Relaxed structures: RbH2OF

Films of RbH2OF with (010) faces were cut to different thicknesses. Each has the bulk's composition, and bare surfaces. The in-plane lattice was held at the bulk's, and all atoms relaxed.

RbH2OF (Pnma), relaxed in PBEsol:
{"group": "Pnma", "cell": {"a": 7.915, "b": 4.148, "c": 8.417}, "sites": [["F", "4c", 0.0947, 0.75, 0.1457], ["H", "8d", 0.0391, 0.057, 0.2418], ["O", "4c", 0.0108, 0.25, 0.3092], ["Rb", "4c", 0.2438, 0.25, 0.9627]]}

The (010) surface of RbH2OF (Pnma), 4.1 Å film, relaxed in PBEsol (doubtful: the cells may differ in a second way, such as a distortion that only some of them made, so their differences needn't come from the stated change):
20
Lattice="8.4166 0 0 0 7.9143 0 0 0 16.6743" pbc="T T F"
H 7.474 3.536 5.53
H 5.151 7.493 5.53
O 7.73 3.86 6.406
O 4.895 7.817 6.406
H 6.879 3.781 7.002
H 5.746 7.738 7.002
Rb 3.75 2.022 7.919
Rb 0.459 5.979 7.919
F 5.897 3.628 8.023
F 6.728 7.585 8.023
F 1.689 0.33 8.651
F 2.519 4.287 8.651
Rb 7.958 1.935 8.755
Rb 4.667 5.892 8.755
H 2.671 0.176 9.673
H 1.537 4.134 9.673
O 3.522 0.097 10.268
O 0.687 4.055 10.268
H 3.266 0.421 11.144
H 0.943 4.378 11.144

The (010) surface of RbH2OF (Pnma), 6.2 Å film, relaxed in PBEsol:
30
Lattice="8.4166 0 0 0 7.9143 0 0 0 18.748" pbc="T T F"
H 7.771 0.409 7.065
H 4.854 4.366 7.065
O 6.789 0.299 7.203
O 5.836 4.256 7.203
Rb 4.147 1.67 7.318
Rb 0.061 5.627 7.318
F 1.042 0.259 7.397
F 3.167 4.216 7.397
H 5.861 3.72 8.055
H 6.764 7.677 8.055
H 2.011 0.16 8.572
H 2.198 4.117 8.572
O 2.643 0.184 9.374
Rb 8.254 1.827 9.374
F 5.696 2.86 9.374
O 1.565 4.142 9.374
Rb 4.371 5.784 9.374
F 6.929 6.817 9.374
H 2.011 0.16 10.176
H 2.198 4.117 10.176
H 5.861 3.72 10.693
H 6.764 7.677 10.693
F 1.042 0.259 11.351
Rb 4.147 1.67 11.43
F 3.167 4.216 11.351
Rb 0.061 5.627 11.43
O 6.789 0.299 11.545
O 5.836 4.256 11.545
H 7.771 0.409 11.683
H 4.854 4.366 11.683

The (010) surface of RbH2OF (Pnma), 8.3 Å film, relaxed in PBEsol:
40
Lattice="8.4166 0 0 0 7.9143 0 0 0 20.8217" pbc="T T F"
H 7.689 0.585 7.084
H 4.936 4.542 7.084
O 6.705 0.467 7.231
Rb 4.225 1.862 7.239
O 5.92 4.424 7.231
Rb 8.4 5.819 7.239
F 0.907 0.452 7.336
F 3.302 4.41 7.336
H 5.933 3.936 8.11
H 6.692 7.893 8.11
H 1.992 0.29 8.372
H 2.216 4.248 8.372
O 2.722 0.253 9.088
O 1.486 4.21 9.088
Rb 8.208 1.908 9.465
F 5.705 3.203 9.5
Rb 4.417 5.865 9.465
F 6.92 7.16 9.5
H 2.233 0.385 9.954
H 1.976 4.343 9.954
H 6.441 3.572 10.867
H 6.184 7.529 10.867
F 1.496 0.755 11.322
F 2.712 4.712 11.322
Rb 4 2.049 11.356
Rb 0.209 6.006 11.356
O 6.931 3.704 11.734
O 5.694 7.661 11.734
H 6.2 3.667 12.45
H 6.425 7.624 12.45
H 1.724 0.021 12.712
H 2.484 3.978 12.712
F 5.115 3.505 13.486
F 7.51 7.462 13.486
Rb 0.016 2.096 13.583
O 2.497 3.49 13.591
Rb 4.192 6.053 13.583
O 1.711 7.448 13.591
H 3.481 3.372 13.737
H 0.728 7.329 13.737
